Relaxed structures: TiSn3S8

In TiSn3S8, every S atom was replaced by Se or Te. Each began in the structure of TiSn3S8, and the atoms and the lattice relaxed within its symmetry.

TiSn3Se8 (R-3m), relaxed in PBEsol (GPAW):
{"group": "R-3m", "cell": {"a": 7.644, "c": 17.926}, "sites": [["Se", "6c", 0, 0, 0.2455], ["Se", "18h", 0.0055, 0.5028, 0.2438], ["Sn", "9e", 0, 0.5, 0], ["Ti", "3b", 0, 0, 0.5]]}

TiSn3Te8 (R-3m), relaxed in PBEsol (GPAW):
{"group": "R-3m", "cell": {"a": 7.982, "c": 19.518}, "sites": [["Sn", "9e", 0, 0.5, 0], ["Te", "6c", 0, 0, 0.2349], ["Te", "18h", 0.007, 0.5035, 0.7609], ["Ti", "3b", 0, 0, 0.5]]}

TiSn3Se8 (R-3m), held on the lattice of TiSn3S8, relaxed in r2SCAN (VASP):
{"group": "R-3m", "cell": {"a": 7.371, "c": 17.489}, "sites": [["Se", "6c", 0, 0, 0.2429], ["Se", "18h", 0.007, 0.5035, 0.7562], ["Sn", "9e", 0, 0.5, 0], ["Ti", "3b", 0, 0, 0.5]]}

TiSn3Se8 (R-3m), held on the lattice of TiSn3S8, relaxed in PBEsol (GPAW):
{"group": "R-3m", "cell": {"a": 7.314, "c": 17.227}, "sites": [["Se", "6c", 0, 0, 0.239], ["Se", "18h", 0.0125, 0.5062, 0.7584], ["Sn", "9e", 0, 0.5, 0], ["Ti", "3b", 0, 0, 0.5]]}
